Relaxed structures: B5PAsSb3

Biaxial strain was applied to B5PAsSb3 in the (10-10) plane. Positive strain is tensile. Indices refer to the conventional cell of the ordered crystal (R3m). The atoms and the rest of the lattice relaxed, so that the only stress is the imposed one.

B5PAsSb3 (R3m), relaxed in HSE06:
{"group": "R3m", "cell": {"a": 3.542, "c": 43.443}, "sites": [["As", "3a", 0, 0, 0.9516], ["B", "3a", 0, 0, 0.1989], ["B", "3a", 0, 0, 0.4033], ["B", "3a", 0, 0, 0.6031], ["B", "3a", 0, 0, 0.795], ["B", "3a", 0, 0, 0.9989], ["P", "3a", 0, 0, 0.7504], ["Sb", "3a", 0, 0, 0.1472], ["Sb", "3a", 0, 0, 0.3508], ["Sb", "3a", 0, 0, 0.5508]]}

B5PAsSb3 (R3m), -1.5% biaxial strain in the (10-10) plane, relaxed in HSE06:
{"group": "Cm", "cell": {"a": 6.167, "b": 3.489, "c": 14.419, "beta": 98.41}, "sites": [["As", "2a", 0.451, 0.5, 0.8544], ["B", "2a", 0.1032, 0.5, 0.8095], ["B", "2a", 0.2, 0, 0.597], ["B", "2a", 0.2963, 0.5, 0.3854], ["B", "2a", 0.403, 0, 0.2099], ["B", "2a", 0.4997, 0.5, 0.9969], ["P", "2a", 0.2505, 0.5, 0.2509], ["Sb", "2a", 0.05, 0.5, 0.6523], ["Sb", "2a", 0.1466, 0, 0.4415], ["Sb", "2a", 0.3498, 0, 0.0523]]}

B5PAsSb3 (R3m), -1.5% biaxial strain in the (10-10) plane, relaxed in PBEsol:
{"group": "Cm", "cell": {"a": 6.164, "b": 3.485, "c": 14.408, "beta": 98.43}, "sites": [["As", "2a", 0.049, 0, 0.1456], ["B", "2a", 0.0003, 0, 0.0033], ["B", "2a", 0.0969, 0.5, 0.7898], ["B", "2a", 0.2038, 0, 0.6151], ["B", "2a", 0.3, 0.5, 0.4031], ["B", "2a", 0.3967, 0, 0.1903], ["P", "2a", 0.2496, 0, 0.7494], ["Sb", "2a", 0.1502, 0.5, 0.9474], ["Sb", "2a", 0.3535, 0.5, 0.5585], ["Sb", "2a", 0.45, 0, 0.3475]]}

B5PAsSb3 (R3m), -1.5% biaxial strain in the (10-10) plane, relaxed in r2SCAN:
{"group": "Cm", "cell": {"a": 6.192, "b": 3.503, "c": 14.47, "beta": 98.41}, "sites": [["As", "2a", 0.4511, 0.5, 0.8546], ["B", "2a", 0.1031, 0.5, 0.8095], ["B", "2a", 0.2, 0, 0.597], ["B", "2a", 0.2963, 0.5, 0.3852], ["B", "2a", 0.4028, 0, 0.2098], ["B", "2a", 0.4996, 0.5, 0.9968], ["P", "2a", 0.2507, 0.5, 0.2511], ["Sb", "2a", 0.05, 0.5, 0.6523], ["Sb", "2a", 0.1467, 0, 0.4415], ["Sb", "2a", 0.3497, 0, 0.0523]]}

B5PAsSb3 (R3m), -0.75% biaxial strain in the (10-10) plane, relaxed in HSE06:
{"group": "Cm", "cell": {"a": 6.15, "b": 3.515, "c": 14.521, "beta": 98.22}, "sites": [["As", "2a", 0.4513, 0.5, 0.8546], ["B", "2a", 0.1031, 0.5, 0.8094], ["B", "2a", 0.1995, 0, 0.5968], ["B", "2a", 0.2957, 0.5, 0.3852], ["B", "2a", 0.4031, 0, 0.2098], ["B", "2a", 0.4993, 0.5, 0.9967], ["P", "2a", 0.2505, 0.5, 0.2511], ["Sb", "2a", 0.0504, 0.5, 0.6523], ["Sb", "2a", 0.1469, 0, 0.4416], ["Sb", "2a", 0.3503, 0, 0.0524]]}

B5PAsSb3 (R3m), -0.75% biaxial strain in the (10-10) plane, relaxed in PBEsol:
{"group": "Cm", "cell": {"a": 6.146, "b": 3.511, "c": 14.51, "beta": 98.23}, "sites": [["As", "2a", 0.0487, 0, 0.1454], ["B", "2a", 0.0007, 0, 0.0034], ["B", "2a", 0.0968, 0.5, 0.7899], ["B", "2a", 0.2045, 0, 0.6152], ["B", "2a", 0.3006, 0.5, 0.4033], ["B", "2a", 0.3968, 0, 0.1904], ["P", "2a", 0.2496, 0, 0.7492], ["Sb", "2a", 0.1497, 0.5, 0.9474], ["Sb", "2a", 0.3531, 0.5, 0.5585], ["Sb", "2a", 0.4495, 0, 0.3474]]}

B5PAsSb3 (R3m), -0.75% biaxial strain in the (10-10) plane, relaxed in r2SCAN:
{"group": "Cm", "cell": {"a": 6.175, "b": 3.529, "c": 14.573, "beta": 98.22}, "sites": [["As", "2a", 0.4514, 0.5, 0.8547], ["B", "2a", 0.1031, 0.5, 0.8094], ["B", "2a", 0.1995, 0, 0.5969], ["B", "2a", 0.2956, 0.5, 0.3851], ["B", "2a", 0.403, 0, 0.2098], ["B", "2a", 0.4992, 0.5, 0.9967], ["P", "2a", 0.2506, 0.5, 0.2513], ["Sb", "2a", 0.0504, 0.5, 0.6523], ["Sb", "2a", 0.147, 0, 0.4415], ["Sb", "2a", 0.3503, 0, 0.0523]]}

B5PAsSb3 (R3m), +0.75% biaxial strain in the (10-10) plane, relaxed in HSE06:
{"group": "Cm", "cell": {"a": 6.119, "b": 3.568, "c": 14.728, "beta": 97.86}, "sites": [["As", "2a", 0.0482, 0, 0.1451], ["B", "2a", 0.0015, 0, 0.0034], ["B", "2a", 0.0966, 0.5, 0.7903], ["B", "2a", 0.2056, 0, 0.615], ["B", "2a", 0.3016, 0.5, 0.4034], ["B", "2a", 0.3969, 0, 0.1908], ["P", "2a", 0.2496, 0, 0.7484], ["Sb", "2a", 0.1487, 0.5, 0.9475], ["Sb", "2a", 0.3525, 0.5, 0.5584], ["Sb", "2a", 0.4489, 0, 0.3477]]}

B5PAsSb3 (R3m), +0.75% biaxial strain in the (10-10) plane, relaxed in PBEsol:
{"group": "Cm", "cell": {"a": 6.111, "b": 3.564, "c": 14.716, "beta": 97.85}, "sites": [["As", "2a", 0.4519, 0.5, 0.8549], ["B", "2a", 0.1031, 0.5, 0.8094], ["B", "2a", 0.1983, 0, 0.5965], ["B", "2a", 0.2942, 0.5, 0.3846], ["B", "2a", 0.4035, 0, 0.21], ["B", "2a", 0.4984, 0.5, 0.9964], ["P", "2a", 0.2503, 0.5, 0.2513], ["Sb", "2a", 0.0513, 0.5, 0.6526], ["Sb", "2a", 0.1475, 0, 0.4416], ["Sb", "2a", 0.3514, 0, 0.0528]]}

B5PAsSb3 (R3m), +0.75% biaxial strain in the (10-10) plane, relaxed in r2SCAN:
{"group": "Cm", "cell": {"a": 6.144, "b": 3.583, "c": 14.781, "beta": 97.87}, "sites": [["As", "2a", 0.4519, 0.5, 0.855], ["B", "2a", 0.1032, 0.5, 0.8092], ["B", "2a", 0.1984, 0, 0.5966], ["B", "2a", 0.2943, 0.5, 0.3848], ["B", "2a", 0.4035, 0, 0.2097], ["B", "2a", 0.4985, 0.5, 0.9965], ["P", "2a", 0.2504, 0.5, 0.2517], ["Sb", "2a", 0.0511, 0.5, 0.6523], ["Sb", "2a", 0.1474, 0, 0.4416], ["Sb", "2a", 0.3513, 0, 0.0524]]}

B5PAsSb3 (R3m), +1.5% biaxial strain in the (10-10) plane, relaxed in HSE06:
{"group": "Cm", "cell": {"a": 6.105, "b": 3.595, "c": 14.832, "beta": 97.7}, "sites": [["As", "2a", 0.4521, 0.5, 0.855], ["B", "2a", 0.1031, 0.5, 0.8091], ["B", "2a", 0.1979, 0, 0.5965], ["B", "2a", 0.2938, 0.5, 0.3849], ["B", "2a", 0.4036, 0, 0.2097], ["B", "2a", 0.4982, 0.5, 0.9965], ["P", "2a", 0.2503, 0.5, 0.2518], ["Sb", "2a", 0.0515, 0.5, 0.6523], ["Sb", "2a", 0.1477, 0, 0.4417], ["Sb", "2a", 0.3518, 0, 0.0525]]}

B5PAsSb3 (R3m), +1.5% biaxial strain in the (10-10) plane, relaxed in PBEsol:
{"group": "Cm", "cell": {"a": 6.095, "b": 3.591, "c": 14.819, "beta": 97.68}, "sites": [["As", "2a", 0.4522, 0.5, 0.855], ["B", "2a", 0.1031, 0.5, 0.8093], ["B", "2a", 0.1978, 0, 0.5964], ["B", "2a", 0.2935, 0.5, 0.3844], ["B", "2a", 0.4037, 0, 0.21], ["B", "2a", 0.4981, 0.5, 0.9963], ["P", "2a", 0.2503, 0.5, 0.2515], ["Sb", "2a", 0.0516, 0.5, 0.6526], ["Sb", "2a", 0.1477, 0, 0.4416], ["Sb", "2a", 0.352, 0, 0.0528]]}

B5PAsSb3 (R3m), +1.5% biaxial strain in the (10-10) plane, relaxed in r2SCAN:
{"group": "Cm", "cell": {"a": 6.13, "b": 3.609, "c": 14.885, "beta": 97.71}, "sites": [["As", "2a", 0.4521, 0.5, 0.8552], ["B", "2a", 0.1033, 0.5, 0.8092], ["B", "2a", 0.1979, 0, 0.5966], ["B", "2a", 0.2937, 0.5, 0.3847], ["B", "2a", 0.4038, 0, 0.2096], ["B", "2a", 0.4982, 0.5, 0.9964], ["P", "2a", 0.2503, 0.5, 0.2519], ["Sb", "2a", 0.0515, 0.5, 0.6523], ["Sb", "2a", 0.1475, 0, 0.4416], ["Sb", "2a", 0.3518, 0, 0.0524]]}

B5PAsSb3 (R3m), +1.5% biaxial strain in the (10-10) plane, other dimensions held, relaxed in HSE06:
{"group": "Cm", "cell": {"a": 6.134, "b": 3.595, "c": 14.84, "beta": 97.92}, "sites": [["As", "2a", 0.0481, 0, 0.145], ["B", "2a", 0.0017, 0, 0.0034], ["B", "2a", 0.0965, 0.5, 0.7904], ["B", "2a", 0.2058, 0, 0.615], ["B", "2a", 0.3019, 0.5, 0.4034], ["B", "2a", 0.397, 0, 0.1909], ["P", "2a", 0.2497, 0, 0.7482], ["Sb", "2a", 0.1483, 0.5, 0.9475], ["Sb", "2a", 0.3523, 0.5, 0.5584], ["Sb", "2a", 0.4486, 0, 0.3478]]}

B5PAsSb3 (R3m), +1.5% biaxial strain in the (10-10) plane, other dimensions held, relaxed in PBEsol:
{"group": "Cm", "cell": {"a": 6.128, "b": 3.591, "c": 14.828, "beta": 97.92}, "sites": [["As", "2a", 0.048, 0, 0.145], ["B", "2a", 0.0017, 0, 0.0036], ["B", "2a", 0.0964, 0.5, 0.7901], ["B", "2a", 0.206, 0, 0.6154], ["B", "2a", 0.302, 0.5, 0.4035], ["B", "2a", 0.397, 0, 0.1907], ["P", "2a", 0.2498, 0, 0.7484], ["Sb", "2a", 0.1482, 0.5, 0.9473], ["Sb", "2a", 0.3523, 0.5, 0.5584], ["Sb", "2a", 0.4485, 0, 0.3475]]}

B5PAsSb3 (R3m), +1.5% biaxial strain in the (10-10) plane, other dimensions held, relaxed in r2SCAN:
{"group": "Cm", "cell": {"a": 6.159, "b": 3.609, "c": 14.893, "beta": 97.92}, "sites": [["As", "2a", 0.048, 0, 0.1448], ["B", "2a", 0.0016, 0, 0.0035], ["B", "2a", 0.0964, 0.5, 0.7904], ["B", "2a", 0.206, 0, 0.6152], ["B", "2a", 0.3019, 0.5, 0.4034], ["B", "2a", 0.3969, 0, 0.1908], ["P", "2a", 0.2498, 0, 0.7481], ["Sb", "2a", 0.1483, 0.5, 0.9476], ["Sb", "2a", 0.3524, 0.5, 0.5585], ["Sb", "2a", 0.4487, 0, 0.3478]]}
